Relaxed structures: Ta2O5

One point defect at a time was put into Ta2O5: O vacancy (site 2 of 3); O vacancy (site 3 of 3); Ta vacancy. The perfect cell has 28 atoms. Its lattice was held, and the atoms relaxed.

Ta2O5 (started in Cmmm), relaxed in vdW-DF-C09 (SIESTA):
{"group": "P2/m", "cell": {"a": 3.84, "b": 3.857, "c": 6.787, "beta": 106.43}, "sites": [["O", "1g", 0.5, 0, 0.5], ["O", "2m", 0.1847, 0, 0.8696], ["O", "2n", 0.349, 0.5, 0.1977], ["Ta", "2m", 0.3543, 0, 0.208]]}

A neutral O vacancy (site 2 of 3) in Ta2O5 (Cmmm), 28-atom cell, relaxed in PBE (VASP):
27
Lattice="0 -7.7819 0 1.9867 3.891 6.5589 -7.7419 -3.891 0.0603" pbc="T T T"
O -0.962 -7.782 0.841
O -0.981 -3.891 0.825
O -4.824 -7.782 0.935
O -4.83 -3.891 0.885
O -6.778 -9.727 1.356
Ta -6.757 -7.782 1.412
Ta -2.877 -7.782 1.422
O -6.778 -5.837 1.356
O -2.891 -5.832 1.362
Ta -6.772 -3.891 1.428
Ta -2.893 -3.891 1.367
O -2.891 -1.95 1.362
O -6.726 -7.782 3.331
O -2.923 -3.891 3.329
O -2.754 0 3.33
O 0.906 0 3.274
Ta -2.846 -3.891 5.221
Ta 0.997 -3.891 5.193
O 0.895 -1.933 5.215
Ta 1.004 0 5.205
O 0.895 1.933 5.215
O -2.752 -5.85 5.29
O -2.752 -1.932 5.29
Ta -2.85 0 5.254
O -0.921 -3.891 5.746
O -4.803 0 5.741
O -4.785 -3.891 5.757

A neutral O vacancy (site 2 of 3) in Ta2O5 (Cmmm), 28-atom cell, relaxed in vdW-DF-C09 (SIESTA):
27
Lattice="0 -7.7147 0 1.9706 3.8574 6.4944 -7.6797 -3.8574 0.0598" pbc="T T T"
O -0.951 -7.715 0.824
O -0.981 -3.857 0.821
O -4.787 -7.715 0.931
O -4.789 -3.857 0.886
O -6.737 -9.643 1.296
O -6.737 -5.787 1.296
O -2.876 -5.784 1.335
O -2.876 -1.931 1.335
Ta -6.705 -7.715 1.394
Ta -2.845 -7.715 1.402
Ta -6.708 -3.857 1.405
Ta -2.868 -3.857 1.365
O 0.886 0 3.237
O -6.658 -7.715 3.295
O -2.926 -3.857 3.305
O -2.651 0 3.299
Ta 1.001 -3.857 5.148
Ta -2.831 -3.857 5.186
O 0.858 -1.917 5.18
Ta -2.795 0 5.203
Ta 0.977 0 5.156
O 0.858 1.917 5.18
O -2.721 -5.797 5.276
O -2.721 -1.917 5.276
O -4.76 -3.857 5.692
O -0.915 -3.857 5.696
O -4.753 0 5.668

A neutral O vacancy (site 3 of 3) in Ta2O5 (Cmmm), 28-atom cell, relaxed in PBE (VASP):
{"group": "C2/m", "cell": {"a": 13.706, "b": 7.782, "c": 8.771, "beta": 122.14}, "sites": [["O", "2a", 0, 0, 0], ["O", "4i", 0.0155, 0, 0.659], ["O", "4i", 0.0157, 0.5, 0.6661], ["O", "4i", 0.2402, 0, 0.8521], ["O", "4i", 0.246, 0.5, 0.489], ["O", "4i", 0.2461, 0.5, 0.8336], ["O", "8j", 0.1005, 0.2534, 0.9327], ["O", "8j", 0.1361, 0.2496, 0.5725], ["Ta", "4i", 0.0957, 0.5, 0.9324], ["Ta", "4i", 0.1109, 0, 0.933], ["Ta", "4i", 0.1402, 0, 0.5765], ["Ta", "4i", 0.1419, 0.5, 0.5718]]}

A neutral O vacancy (site 3 of 3) in Ta2O5 (Cmmm), 28-atom cell, relaxed in vdW-DF-C09 (SIESTA):
{"group": "C2/m", "cell": {"a": 13.574, "b": 7.715, "c": 8.692, "beta": 122.06}, "sites": [["O", "2b", 0, 0.5, 0], ["O", "4i", 0.0151, 0.5, 0.6592], ["O", "4i", 0.0155, 0, 0.6657], ["O", "4i", 0.2404, 0.5, 0.851], ["O", "4i", 0.244, 0, 0.8357], ["O", "4i", 0.2464, 0, 0.4911], ["O", "8j", 0.1013, 0.2467, 0.932], ["O", "8j", 0.1339, 0.2504, 0.5737], ["Ta", "4i", 0.0954, 0, 0.933], ["Ta", "4i", 0.1112, 0.5, 0.9319], ["Ta", "4i", 0.1404, 0.5, 0.5756], ["Ta", "4i", 0.1412, 0, 0.5735]]}

A neutral Ta vacancy in Ta2O5 (Cmmm), 28-atom cell, spin-polarized, relaxed in PBE (VASP):
27
Lattice="0 -7.7819 0 1.9867 3.891 6.5589 -7.7419 -3.891 0.0603" pbc="T T T"
O -1.004 -7.77 0.716
O -4.878 -3.885 0.883
O -4.786 -7.794 1.02
Ta -6.776 -3.846 1.132
O -2.878 -1.955 1.338
Ta -2.901 -7.778 1.401
Ta -6.796 -7.747 1.445
O -2.901 -5.851 1.383
Ta -2.848 -3.887 1.379
O -0.954 -3.92 1.424
O -6.812 -5.772 1.463
O -6.793 -9.789 1.641
O -3.199 -3.913 3.33
O -2.638 -0.04 3.294
O -6.581 -7.645 3.414
O 0.975 -0.166 3.478
O 1.1 -1.113 4.254
O 0.94 1.781 5.07
Ta 0.918 -4.267 5.161
Ta -3.007 -3.929 5.223
Ta -2.691 -0.04 5.227
O -2.843 -5.881 5.262
O -2.947 -1.966 5.281
O -0.977 -3.889 5.665
O -4.831 0.048 5.732
O -0.94 -0.107 5.881
O -4.739 -3.999 6.004
